Relaxed structures: W3MoO12

Hydrostatic pressure was applied to W3MoO12. The atoms and the lattice relaxed at each pressure.

W3MoO12 (Cm), at 2.5 GPa, relaxed in r2SCAN (VASP):
{"group": "Cm", "cell": {"a": 10.681, "b": 10.692, "c": 3.876, "beta": 90.02}, "sites": [["Mo", "2a", 0.2723, 0.5, 0.0678], ["O", "2a", 0.2434, 0, 0.5113], ["O", "2a", 0.2561, 0.5, 0.511], ["O", "4b", 0.1202, 0.1275, 0.0028], ["O", "4b", 0.1276, 0.3793, 0.9934], ["O", "4b", 0.3712, 0.1221, 0.9957], ["O", "4b", 0.3775, 0.3729, 0.0059], ["O", "4b", 0.4994, 0.2443, 0.4863], ["W", "2a", 0.2324, 0, 0.0546], ["W", "4b", 0.0021, 0.2695, 0.9435]]}

W3MoO12 (Cm), at 2.5 GPa, relaxed in PBEsol (VASP):
{"group": "Cm", "cell": {"a": 10.681, "b": 10.69, "c": 3.855, "beta": 90.02}, "sites": [["Mo", "2a", 0.2712, 0.5, 0.0638], ["O", "2a", 0.2439, 0, 0.5124], ["O", "2a", 0.2556, 0.5, 0.5119], ["O", "4b", 0.1203, 0.1275, 0.0022], ["O", "4b", 0.1276, 0.3795, 0.9939], ["O", "4b", 0.3711, 0.1222, 0.9965], ["O", "4b", 0.3773, 0.3729, 0.0046], ["O", "4b", 0.4993, 0.2447, 0.4853], ["W", "2a", 0.2337, 0, 0.0499], ["W", "4b", 0.0022, 0.2684, 0.9484]]}

W3MoO12 (Cm), at 5 GPa, relaxed in r2SCAN (VASP):
{"group": "Cm", "cell": {"a": 10.641, "b": 10.651, "c": 3.853, "beta": 90.03}, "sites": [["Mo", "2a", 0.2724, 0.5, 0.0679], ["O", "2a", 0.2433, 0, 0.5139], ["O", "2a", 0.2561, 0.5, 0.5135], ["O", "4b", 0.1199, 0.1277, 0.0028], ["O", "4b", 0.1279, 0.3798, 0.9932], ["O", "4b", 0.3709, 0.1219, 0.996], ["O", "4b", 0.3777, 0.3725, 0.0054], ["O", "4b", 0.4993, 0.2442, 0.4839], ["W", "2a", 0.2324, 0, 0.0546], ["W", "4b", 0.0021, 0.2696, 0.9437]]}

W3MoO12 (Cm), at 5 GPa, relaxed in PBEsol (VASP):
{"group": "Cm", "cell": {"a": 10.64, "b": 10.65, "c": 3.833, "beta": 90.02}, "sites": [["Mo", "2a", 0.2714, 0.5, 0.0641], ["O", "2a", 0.2438, 0, 0.5145], ["O", "2a", 0.2557, 0.5, 0.5145], ["O", "4b", 0.1199, 0.1277, 0.0021], ["O", "4b", 0.128, 0.3799, 0.9938], ["O", "4b", 0.3708, 0.122, 0.9966], ["O", "4b", 0.3775, 0.3725, 0.0042], ["O", "4b", 0.4993, 0.2447, 0.4832], ["W", "2a", 0.2336, 0, 0.0494], ["W", "4b", 0.0022, 0.2685, 0.9487]]}

W3MoO12 (Cm), at 7.5 GPa, relaxed in r2SCAN (VASP) (doubtful: the cells may differ in a second way, such as a distortion that only some of them made, so their differences needn't come from the stated change):
{"group": "Cm", "cell": {"a": 10.641, "b": 10.654, "c": 3.808, "beta": 90.06}, "sites": [["Mo", "2a", 0.2737, 0.5, 0.9254], ["O", "2a", 0.244, 0, 0.5084], ["O", "2a", 0.2549, 0.5, 0.4741], ["O", "4b", 0.1196, 0.1278, 0.9992], ["O", "4b", 0.1282, 0.3801, 0.9957], ["O", "4b", 0.3707, 0.1217, 0.9996], ["O", "4b", 0.378, 0.3724, 0.9849], ["O", "4b", 0.4994, 0.2451, 0.5076], ["W", "2a", 0.2312, 0, 0.0395], ["W", "4b", 0.0023, 0.2708, 0.0393]]}

W3MoO12 (Cm), at 7.5 GPa, relaxed in PBEsol (VASP) (doubtful: the cells may differ in a second way, such as a distortion that only some of them made, so their differences needn't come from the stated change):
{"group": "Cm", "cell": {"a": 10.633, "b": 10.644, "c": 3.796, "beta": 90.01}, "sites": [["Mo", "2a", 0.2726, 0.5, 0.071], ["O", "2a", 0.244, 0, 0.4909], ["O", "2a", 0.2549, 0.5, 0.5261], ["O", "4b", 0.1195, 0.1279, 0.9999], ["O", "4b", 0.1284, 0.3804, 0.0044], ["O", "4b", 0.3705, 0.1218, 0.9995], ["O", "4b", 0.3778, 0.3722, 0.0137], ["O", "4b", 0.4993, 0.2452, 0.4915], ["W", "2a", 0.2325, 0, 0.9651], ["W", "4b", 0.0024, 0.2697, 0.9645]]}

W3MoO12 (Cm), at 10 GPa, relaxed in r2SCAN (VASP):
{"group": "Cm", "cell": {"a": 10.558, "b": 10.569, "c": 3.822, "beta": 90.02}, "sites": [["Mo", "2a", 0.2726, 0.5, 0.0698], ["O", "2a", 0.2427, 0, 0.5185], ["O", "2a", 0.2567, 0.5, 0.5183], ["O", "4b", 0.1193, 0.1283, 0.0026], ["O", "4b", 0.1287, 0.3806, 0.993], ["O", "4b", 0.3701, 0.1216, 0.9965], ["O", "4b", 0.3781, 0.3717, 0.0046], ["O", "4b", 0.4993, 0.2437, 0.4795], ["W", "2a", 0.2325, 0, 0.0564], ["W", "4b", 0.0023, 0.2697, 0.9421]]}

W3MoO12 (Cm), at 10 GPa, relaxed in PBEsol (VASP):
{"group": "Cm", "cell": {"a": 10.555, "b": 10.564, "c": 3.805, "beta": 90.02}, "sites": [["Mo", "2a", 0.2718, 0.5, 0.0666], ["O", "2a", 0.2429, 0, 0.5193], ["O", "2a", 0.2565, 0.5, 0.5193], ["O", "4b", 0.1192, 0.1283, 0.0022], ["O", "4b", 0.1289, 0.3808, 0.9934], ["O", "4b", 0.37, 0.1216, 0.9972], ["O", "4b", 0.378, 0.3716, 0.0036], ["O", "4b", 0.4992, 0.2439, 0.4788], ["W", "2a", 0.2334, 0, 0.0526], ["W", "4b", 0.0024, 0.2688, 0.9459]]}
